Relaxed structures: Co2Ag

Biaxial strain was applied to Co2Ag in the (001) plane. Positive strain is tensile. The atoms and the rest of the lattice relaxed, so that the only stress is the imposed one.

Co2Ag (I4/mmm), -1.2% biaxial strain in the (001) plane, spin-polarized, relaxed in PBEsol (VASP):
{"group": "I4/mmm", "cell": {"a": 2.638, "c": 10.768}, "sites": [["Ag", "2b", 0, 0, 0.5], ["Co", "4e", 0, 0, 0.1849]]}

Co2Ag (I4/mmm), -2.4% biaxial strain in the (001) plane, spin-polarized, relaxed in PBEsol (VASP):
{"group": "I4/mmm", "cell": {"a": 2.606, "c": 10.942}, "sites": [["Ag", "2b", 0, 0, 0.5], ["Co", "4e", 0, 0, 0.1843]]}

Co2Ag (I4/mmm), -3.6% biaxial strain in the (001) plane, spin-polarized, relaxed in PBEsol (VASP):
{"group": "I4/mmm", "cell": {"a": 2.574, "c": 11.116}, "sites": [["Ag", "2b", 0, 0, 0.5], ["Co", "4e", 0, 0, 0.1837]]}

Co2Ag (I4/mmm), -3.6% biaxial strain in the (001) plane, other dimensions held, spin-polarized, relaxed in PBEsol (VASP):
{"group": "I4/mmm", "cell": {"a": 2.574, "c": 10.588}, "sites": [["Ag", "2b", 0, 0, 0.5], ["Co", "4e", 0, 0, 0.1832]]}
